Relaxed structures: Sc3InN4

A uniaxial stress strained Sc3InN4 along [0001]. Positive strain is tensile. Indices refer to the conventional cell of the ordered crystal (R-3m). On the cubic axes of the simpler crystal in which Sc and In aren't told apart, [0001] is of the type <111>. The atoms and the rest of the lattice relaxed, so that the only stress is the imposed one.

Sc3InN4 (R-3m), -1.5% uniaxial strain along [0001], relaxed in PBEsol (VASP):
{"group": "R-3m", "cell": {"a": 3.217, "c": 30.631}, "sites": [["In", "3b", 0, 0, 0.5], ["N", "6c", 0, 0, 0.1225], ["N", "6c", 0, 0, 0.3747], ["Sc", "3a", 0, 0, 0], ["Sc", "6c", 0, 0, 0.2505]]}

Sc3InN4 (R-3m), -3% uniaxial strain along [0001], relaxed in PBEsol (VASP):
{"group": "R-3m", "cell": {"a": 3.228, "c": 30.165}, "sites": [["In", "3b", 0, 0, 0.5], ["N", "6c", 0, 0, 0.1225], ["N", "6c", 0, 0, 0.3747], ["Sc", "3a", 0, 0, 0], ["Sc", "6c", 0, 0, 0.2504]]}

Sc3InN4 (R-3m), -4.5% uniaxial strain along [0001], relaxed in PBEsol (VASP):
{"group": "R-3m", "cell": {"a": 3.239, "c": 29.698}, "sites": [["In", "3b", 0, 0, 0.5], ["N", "6c", 0, 0, 0.1225], ["N", "6c", 0, 0, 0.3747], ["Sc", "3a", 0, 0, 0], ["Sc", "6c", 0, 0, 0.2504]]}

Sc3InN4 (R-3m), -4.5% uniaxial strain along [0001], other dimensions held, relaxed in PBEsol (VASP):
{"group": "R-3m", "cell": {"a": 3.207, "c": 29.698}, "sites": [["In", "3b", 0, 0, 0.5], ["N", "6c", 0, 0, 0.1225], ["N", "6c", 0, 0, 0.3747], ["Sc", "3a", 0, 0, 0], ["Sc", "6c", 0, 0, 0.2504]]}
